Relaxed structures: Ba2SrTi3O9

In Ba2SrTi3O9 at 5 GPa, every Ti atom was replaced by Zr or Hf. Each began in the structure of Ba2SrTi3O9, and the atoms and the lattice relaxed at 5 GPa within its symmetry.

Ba2SrTi3O9 (Cmmm), at 5 GPa, relaxed in vdW-DF-cx (SIESTA):
{"group": "Cmmm", "cell": {"a": 5.559, "b": 16.657, "c": 3.927}, "sites": [["Ba", "4j", 0, 0.1667, 0.5], ["O", "2d", 0, 0, 0.5], ["O", "4e", 0.25, 0.25, 0], ["O", "4j", 0, 0.3365, 0.5], ["O", "8p", 0.2462, 0.4185, 0], ["Sr", "2c", 0, 0.5, 0.5], ["Ti", "2a", 0, 0, 0], ["Ti", "4i", 0, 0.3349, 0]]}

Ba2SrZr3O9 (Cmmm), at 5 GPa, relaxed in r2SCAN (VASP):
{"group": "Cmmm", "cell": {"a": 5.87, "b": 17.589, "c": 4.148}, "sites": [["Ba", "4j", 0, 0.1661, 0.5], ["O", "2d", 0, 0, 0.5], ["O", "4e", 0.25, 0.25, 0], ["O", "4j", 0, 0.3367, 0.5], ["O", "8p", 0.2473, 0.4179, 0], ["Sr", "2c", 0, 0.5, 0.5], ["Zr", "2a", 0, 0, 0], ["Zr", "4i", 0, 0.3344, 0]]}

Ba2SrZr3O9 (Cmmm), at 5 GPa, relaxed in PBEsol (VASP):
{"group": "Cmmm", "cell": {"a": 5.839, "b": 17.497, "c": 4.126}, "sites": [["Ba", "4j", 0, 0.166, 0.5], ["O", "2d", 0, 0, 0.5], ["O", "4e", 0.25, 0.25, 0], ["O", "4j", 0, 0.3367, 0.5], ["O", "8p", 0.2477, 0.4178, 0], ["Sr", "2c", 0, 0.5, 0.5], ["Zr", "2a", 0, 0, 0], ["Zr", "4i", 0, 0.3342, 0]]}

Ba2SrZr3O9 (Cmmm), at 5 GPa, relaxed in vdW-DF-cx (SIESTA):
{"group": "Cmmm", "cell": {"a": 5.857, "b": 17.551, "c": 4.139}, "sites": [["Ba", "4j", 0, 0.1662, 0.5], ["O", "2d", 0, 0, 0.5], ["O", "4e", 0.25, 0.25, 0], ["O", "4j", 0, 0.3367, 0.5], ["O", "8p", 0.2471, 0.418, 0], ["Sr", "2c", 0, 0.5, 0.5], ["Zr", "2a", 0, 0, 0], ["Zr", "4i", 0, 0.3343, 0]]}

Ba2SrHf3O9 (Cmmm), at 5 GPa, relaxed in r2SCAN (VASP):
{"group": "Cmmm", "cell": {"a": 5.812, "b": 17.419, "c": 4.107}, "sites": [["Ba", "4j", 0, 0.1663, 0.5], ["Hf", "2a", 0, 0, 0], ["Hf", "4i", 0, 0.3344, 0], ["O", "2d", 0, 0, 0.5], ["O", "4e", 0.25, 0.25, 0], ["O", "4j", 0, 0.3363, 0.5], ["O", "8p", 0.2471, 0.418, 0], ["Sr", "2c", 0, 0.5, 0.5]]}

Ba2SrHf3O9 (Cmmm), at 5 GPa, relaxed in PBEsol (VASP):
{"group": "Cmmm", "cell": {"a": 5.79, "b": 17.354, "c": 4.092}, "sites": [["Ba", "4j", 0, 0.1662, 0.5], ["Hf", "2a", 0, 0, 0], ["Hf", "4i", 0, 0.3343, 0], ["O", "2d", 0, 0, 0.5], ["O", "4e", 0.25, 0.25, 0], ["O", "4j", 0, 0.3363, 0.5], ["O", "8p", 0.2474, 0.4179, 0], ["Sr", "2c", 0, 0.5, 0.5]]}

Ba2SrHf3O9 (Cmmm), at 5 GPa, relaxed in vdW-DF-cx (SIESTA):
{"group": "Cmmm", "cell": {"a": 5.818, "b": 17.436, "c": 4.112}, "sites": [["Ba", "4j", 0, 0.1662, 0.5], ["Hf", "2a", 0, 0, 0], ["Hf", "4i", 0, 0.3343, 0], ["O", "2d", 0, 0, 0.5], ["O", "4e", 0.25, 0.25, 0], ["O", "4j", 0, 0.3364, 0.5], ["O", "8p", 0.247, 0.418, 0], ["Sr", "2c", 0, 0.5, 0.5]]}
